Relaxed structures: Cd5SeTe4

In Cd5SeTe4, every Cd atom was replaced by Zn or Hg. Each began in the structure of Cd5SeTe4, and the atoms and the lattice relaxed within its symmetry.

Cd5SeTe4 (I-4m2), relaxed in vdW-DF2 (SIESTA):
{"group": "I-4m2", "cell": {"a": 4.728, "c": 33.056}, "sites": [["Cd", "2b", 0, 0, 0.5], ["Cd", "4e", 0, 0, 0.1035], ["Cd", "4e", 0, 0, 0.2937], ["Se", "2c", 0, 0.5, 0.25], ["Te", "4f", 0, 0.5, 0.0517], ["Te", "4f", 0, 0.5, 0.655]]}

Zn5SeTe4 (I-4m2), relaxed in vdW-DF2 (SIESTA):
{"group": "I-4m2", "cell": {"a": 4.404, "c": 30.959}, "sites": [["Se", "2c", 0, 0.5, 0.25], ["Te", "4f", 0, 0.5, 0.0517], ["Te", "4f", 0, 0.5, 0.655], ["Zn", "2b", 0, 0, 0.5], ["Zn", "4e", 0, 0, 0.1034], ["Zn", "4e", 0, 0, 0.2937]]}

Hg5SeTe4 (I-4m2), relaxed in PBEsol (VASP):
{"group": "I-4m2", "cell": {"a": 4.571, "c": 32.019}, "sites": [["Hg", "2b", 0, 0, 0.5], ["Hg", "4e", 0, 0, 0.1028], ["Hg", "4e", 0, 0, 0.295], ["Se", "2c", 0, 0.5, 0.25], ["Te", "4f", 0, 0.5, 0.0514], ["Te", "4f", 0, 0.5, 0.654]]}

Hg5SeTe4 (I-4m2), relaxed in vdW-DF2 (SIESTA):
{"group": "I-4m2", "cell": {"a": 4.769, "c": 32.65}, "sites": [["Hg", "2b", 0, 0, 0.5], ["Hg", "4e", 0, 0, 0.1039], ["Hg", "4e", 0, 0, 0.2936], ["Se", "2c", 0, 0.5, 0.25], ["Te", "4f", 0, 0.5, 0.0519], ["Te", "4f", 0, 0.5, 0.6557]]}

Hg5SeTe4 (I-4m2), held on the lattice of Cd5SeTe4, relaxed in vdW-DF2 (SIESTA):
{"group": "I-4m2", "cell": {"a": 4.728, "c": 33.039}, "sites": [["Hg", "2b", 0, 0, 0.5], ["Hg", "4e", 0, 0, 0.1037], ["Hg", "4e", 0, 0, 0.2938], ["Se", "2c", 0, 0.5, 0.25], ["Te", "4f", 0, 0.5, 0.0518], ["Te", "4f", 0, 0.5, 0.6553]]}
